Tetragonal Ag2GaAlSe4 from first principles

This crystal was modelled from Cu2GaAlSe4 (I-42m) by replacing Cu by Ag.

How was it computed?
Our DFT code relaxed the cell in r2SCAN, with our DFT code's soft PAW datasets, plane waves to 500 eV, Gaussian smearing of 0.02 eV. A copy was also relaxed with the hybrid HSE06 (our DFT code), PBEsol (our DFT code) and the machine-learned potential MACE-MPA-0.

Computing times, on virtual CPUs of a shared AMD EPYC server
Method | k-points | One run
r2SCAN (our DFT code) | 7×7×7 | 1.7 min on 1 CPU
PBEsol (our DFT code) | 7×7×7 | 68 s on 1 CPU
rMS-RPBEl (VASP) | 7×7×7 | not given
r2SCAN+D4+SOC (our DFT code) | 7×7×7 | 1.8 min on 2 CPUs
HSE06 (our DFT code) | 3×3×3 | 70 s on 1 CPU
MACE-MPA-0 | n/a | under 1 s on 1 CPU
One run is the wall time to compute the 8-atom cell from scratch, at fixed geometry with those k-points, plus any analysis of its bands, orbitals and charges, which differs between methods. Semilocal runs correct the energies, forces and stresses of HSE06 (our DFT code) for a coarse k-mesh, and a single run's time leaves them out.

The HSE06 k-mesh is coarse, which can put its gap about 0.1 eV off.

Where are the atoms?
The crystal is tetragonal (I-42m). Its primitive cell in POSCAR format:
Ag2GaAlSe4
1.0
-2.7893 2.7893 6.3509
2.7893 -2.7893 6.3509
2.7893 2.7893 -6.3509
Al Ag Ga Se
1 2 1 4
Direct
0.5 0.5 0
0.25 0.75 0.5
0.75 0.25 0.5
0 0 0
0.1405 0.6371 0
0.3629 0.3629 0.5034
0.6371 0.1405 0
0.8595 0.8595 0.4966

Al has 4 Se at 2.42 Å; Ga has 4 Se at 2.44 Å; Ag has 4 Se at 2.65 Å.

What does the calculation predict?
Property | r2SCAN | HSE06 | PBEsol | MACE-MPA-0
Band gap (eV) | 0.78 | 1.31 | 0.20 | n/a
Formation energy (eV/atom) | −0.605 | −0.639 | −0.458 | −0.517
Volume per atom (Å³) | 24.70 | 24.92 | 24.17 | 25.51
Bulk modulus (GPa) | n/a | n/a | 61 | 49
Harmonic-mean electron mass (m_e) | 0.123 | 0.141 | n/a | n/a
Harmonic-mean hole mass (m_e) | 0.30 | 0.34 | n/a | n/a
Shear modulus (GPa) | n/a | n/a | 18 | 16

In r2SCAN the gap is direct; the valence edge is mainly Se p and Ag d; the conduction edge is mainly Ag s, Se s and Ga s.

What is known of its stability?
At 0 K, r2SCAN finds no imaginary vibration at the zone centre.